Relaxed structures: GeC

One point defect at a time was put into GeC: C-on-Ge antisite (site 1 of 3); Ge vacancy (site 2 of 3); Ge interstitial. The perfect cell has 36 atoms. Its lattice was held, and the atoms relaxed.

A neutral C-on-Ge antisite (site 1 of 3) in GeC (P63mc), 36-atom cell, relaxed in PBE (GPAW):
{"group": "P31m", "cell": {"a": 5.65, "c": 16.004}, "sites": [["C", "1a", 0, 0, 0.0433], ["C", "1a", 0, 0, 0.7277], ["C", "1a", 0, 0, 0.8317], ["C", "2b", "1/3", "2/3", 0.035], ["C", "2b", "1/3", "2/3", 0.7082], ["C", "3c", 0, 0.2801, 0.8672], ["C", "3c", 0, 0.3334, 0.3759], ["C", "3c", 0, 0.6653, 0.2069], ["C", "3c", 0, 0.6703, 0.5456], ["Ge", "1a", 0, 0, 0.1667], ["Ge", "2b", "1/3", "2/3", 0.163], ["Ge", "2b", "1/3", "2/3", 0.8311], ["Ge", "3c", 0, 0.3224, 0.9947], ["Ge", "3c", 0, 0.3341, 0.5027], ["Ge", "3c", 0, 0.6657, 0.3332], ["Ge", "3c", 0, 0.6721, 0.672]]}

A neutral Ge interstitial in GeC (P63mc), 36-atom cell, relaxed in PBE (GPAW):
37
Lattice="4.8931 2.825 0 -4.8931 2.825 0 0 0 16.0042" pbc="T T T"
C -0.009 1.87 0.569
C -1.652 4.695 0.563
C 1.615 4.682 0.573
Ge -0.031 1.889 2.544
Ge 3.211 1.893 2.532
Ge 1.591 4.698 2.544
C 1.594 0.92 3.183
C -1.654 0.958 3.188
C -0.072 3.785 3.185
Ge -1.533 1.076 5.165
Ge -3.325 3.591 5.161
Ge -0.287 3.925 5.152
C -0.069 0.048 5.89
C -1.7 2.843 5.929
Ge 1.519 2.884 6.068
Ge -1.675 2.689 7.941
Ge -4.693 2.856 7.877
C 0.991 3.782 7.892
Ge 2.306 2.528 8.288
C -0.243 3.82 8.62
C -1.252 0.974 8.744
C -3.146 3.609 8.785
Ge -0.001 3.702 10.616
Ge -1.53 0.91 10.7
Ge -3.219 3.675 10.723
C 1.664 4.613 11.296
C -1.594 4.66 11.327
C 0.07 1.842 11.35
Ge 0.027 1.851 13.31
Ge 1.643 4.648 13.282
Ge -1.611 4.67 13.298
C -1.623 2.782 13.935
C 0.02 5.61 13.94
C 1.652 2.785 13.95
Ge -1.646 2.803 15.923
Ge 1.621 2.807 15.918
Ge -0.008 5.629 15.925
